Computed properties of ScRu2BP (Cmcm)

This crystal was built from YRu2CP (Cmcm) by replacing C by B, then replacing Y by Sc.

Method
Structure relaxed by PBEsol in a DFT program. Relaxed separately: the hybrid HSE06, the machine-learned potential MACE-MPA-0 and r2SCAN.

Computing times, on virtual CPUs of a shared AMD EPYC server
Method | k-points | One run
PBEsol | 8×8×4 | 40 s on 1 CPU
r2SCAN | 8×8×4 | 38 s on 1 CPU
HSE06 | 8×8×4 | 80 s on 16 CPUs
HISS | 8×8×4 | 2.3 min on 16 CPUs
MACE-MPA-0 | n/a | under 1 s on 1 CPU
PBEsol+DMFT (w2dynamics) | 10×10×6 | not given
One run is the wall time to compute the 10-atom cell from scratch, at fixed geometry with those k-points, plus any analysis of its bands, orbitals and charges, which differs between methods. DMFT's k-points and times are for primitive cells, which can have fewer atoms, and one run covers its bands and all the iterations of its loop.

The formation energy's elemental references include orthorhombic P. HSE06 tends to make a metal's bands too wide and its moments too large, so a GGA is often nearer to measurement. The density of states is a broadened average over interpolated bands, and can be 20% or more from the value at the Fermi level itself.

Structure
{"space_group": "Cmcm (No. 63)", "abc_angstrom": [3.665, 11.063, 6.882], "angles": [90, 90, 90], "sites": [["B", "4a", 0, 0, 0], ["P", "4c", 0, 0.2669, 0.25], ["Sc", "4c", 0, 0.5429, 0.25], ["Ru", "8f", 0, 0.1683, 0.5565]]}

Stability
At 0 K, PBEsol finds no imaginary vibration at the zone centre.

Properties
Property | PBEsol | HSE06 | MACE-MPA-0 | r2SCAN
Formation energy (eV/atom) | −0.659 | −0.794 | −0.617 | −0.729
Volume per atom (Å³) | 13.95 | 13.95 | 14.43 | 14.17
Bulk modulus (GPa) | 206 | n/a | 180 | 201
Density of states at E_F (states/eV per atom) | 0.47 | 0.33 | n/a | 0.45
Shear modulus (GPa) | 64 | n/a | 41 | 66
Debye temperature from elasticity (K) | 426 | n/a | 341 | 432
Highest phonon at Γ (cm⁻¹) | 914 | n/a | 862 | 906

It has no band gap in PBEsol, and the states at the Fermi level are mainly Ru d. It has none in HSE06 or HISS either. Dynamical mean-field theory (PBEsol+DMFT in w2dynamics; U = 4.7 eV and J = 0.62 eV on Ru d; a static U of 2 eV on P p) describes the paramagnet at 600 K. Such results depend on U and J, and some true Mott insulators stay metals. The paramagnet is a Fermi liquid. It has a mass enhancement of 1.1 and no large unscreened d moment.